Relaxed structures: Na2CaSnBr6

One point defect at a time was put into Na2CaSnBr6: Na vacancy (site 1 of 2); H interstitial. The perfect cell has 30 atoms. Its lattice was held, and the atoms relaxed.

Na2CaSnBr6 (R3), relaxed in PBEsol (VASP):
{"group": "R3", "cell": {"a": 7.398, "c": 19.8}, "sites": [["Br", "9b", 0.0019, 0.3021, 0.3992], ["Br", "9b", 0.0118, 0.6969, 0.9006], ["Ca", "3a", 0, 0, 0.3053], ["Na", "3a", 0, 0, 0.0004], ["Na", "3a", 0, 0, 0.5021], ["Sn", "3a", 0, 0, 0.8043]]}

A neutral Na vacancy (site 1 of 2) in Na2CaSnBr6 (R3), 30-atom cell, spin-polarized, relaxed in r2SCAN (VASP):
29
Lattice="-7.4071 0 0 3.7036 -6.4148 0 0 0 20.0581" pbc="T T T"
Br -5.017 -4.053 1.399
Br -1.389 -2.318 1.399
Br -4.705 -0.043 1.399
Sn 0 -4.277 2.671
Na -3.704 -2.138 3.356
Br 1.194 -6.17 4.59
Br -2.237 -4.364 4.59
Br 1.043 -2.296 4.59
Ca 0 0 6.105
Na 0 -4.277 6.681
Br -4.821 -4.468 7.929
Br -1.127 -1.941 7.929
Br -5.163 -0.006 7.929
Sn -3.704 -2.138 9.529
Na 0 0 10.004
Br -2.501 -4.102 11.357
Br -6.006 -2.198 11.357
Br -2.604 -0.115 11.357
Ca 0 -4.277 12.895
Na -3.704 -2.138 13.456
Br -1.151 -6.225 14.705
Br 2.263 -4.299 14.705
Br -1.112 -2.305 14.705
Sn 0 0 16.391
Na 0 -4.277 16.698
Br -2.534 -4.372 18.133
Br -6.223 -2.035 18.133
Br -2.354 -0.008 18.133
Ca -3.704 -2.138 19.412

A neutral Na vacancy (site 1 of 2) in Na2CaSnBr6 (R3), 30-atom cell, spin-polarized, relaxed in PBEsol (VASP):
29
Lattice="-7.3977 0 0 3.6989 -6.4066 0 0 0 19.8002" pbc="T T T"
Br -5.001 -4.022 1.362
Br -1.415 -2.32 1.362
Br -4.681 -0.065 1.362
Sn 0 -4.271 2.63
Na -3.699 -2.136 3.328
Br 1.201 -6.132 4.534
Br -2.212 -4.381 4.534
Br 1.011 -2.301 4.534
Ca 0 0 6.004
Na 0 -4.271 6.644
Br -4.763 -4.455 7.817
Br -1.158 -1.897 7.817
Br -5.175 -0.054 7.817
Sn -3.699 -2.136 9.39
Na 0 0 9.919
Br -2.477 -4.069 11.211
Br -5.984 -2.227 11.211
Br -2.635 -0.111 11.211
Ca 0 -4.271 12.724
Na -3.699 -2.136 13.315
Br -1.177 -6.186 14.512
Br 2.247 -4.333 14.512
Br -1.07 -2.295 14.512
Sn 0 0 16.16
Na 0 -4.271 16.526
Br -2.57 -4.369 17.894
Br -6.198 -1.996 17.894
Br -2.329 -0.041 17.894
Ca -3.699 -2.136 19.164

A neutral H interstitial in Na2CaSnBr6 (R3), 30-atom cell, spin-polarized, relaxed in r2SCAN (VASP):
31
Lattice="-7.4071 0 0 3.7036 -6.4148 0 0 0 20.0581" pbc="T T T"
Br -4.842 -4.092 1.335
Br -1.442 -2.147 1.335
Br -4.827 -0.175 1.335
Sn 0 -4.277 2.798
Na -3.704 -2.138 3.362
Br 1.202 -6.285 4.774
Br -2.341 -4.313 4.774
Br 1.139 -2.231 4.774
Ca 0 0 6.26
Na 0 -4.277 6.639
H -3.704 -2.138 7.189
Br -1.519 -6.173 8.207
Br 2.402 -4.644 8.207
Br -0.883 -2.013 8.207
Sn -3.704 -2.138 8.978
Na 0 0 10.261
Br -2.491 -3.993 11.229
Br -5.916 -2.262 11.229
Br -2.704 -0.161 11.229
Ca 0 -4.277 12.658
Na -3.704 -2.138 13.195
Br -1.154 -6.214 14.586
Br 2.255 -4.307 14.586
Br -1.101 -2.309 14.586
Sn 0 0 16.061
Na 0 -4.277 16.638
Br -2.585 -4.38 18.042
Br -6.204 -1.986 18.042
Br -2.321 -0.049 18.042
Ca -3.704 -2.138 19.483
Na 0 0 19.977

A neutral H interstitial in Na2CaSnBr6 (R3), 30-atom cell, spin-polarized, relaxed in PBEsol (VASP):
31
Lattice="-7.3977 0 0 3.6989 -6.4066 0 0 0 19.8002" pbc="T T T"
Br -4.857 -4.05 1.307
Br -1.462 -2.181 1.307
Br -4.778 -0.175 1.307
Sn 0 -4.271 2.779
Na -3.699 -2.136 3.353
Br 1.217 -6.243 4.704
Br -2.316 -4.339 4.704
Br 1.099 -2.231 4.704
Ca 0 0 6.183
Na 0 -4.271 6.605
H -3.699 -2.136 7.082
Br -1.538 -6.192 8.106
Br 2.433 -4.643 8.106
Br -0.894 -1.979 8.106
Sn -3.699 -2.136 8.891
Na 0 0 10.178
Br -2.472 -3.948 11.063
Br -5.882 -2.292 11.063
Br -2.743 -0.167 11.063
Ca 0 -4.271 12.47
Na -3.699 -2.136 13.073
Br -1.178 -6.166 14.368
Br 2.23 -4.343 14.368
Br -1.052 -2.303 14.368
Sn 0 0 15.861
Na 0 -4.271 16.43
Br -2.62 -4.378 17.793
Br -6.18 -1.948 17.793
Br -2.296 -0.08 17.793
Ca -3.699 -2.136 19.226
Na 0 0 19.776
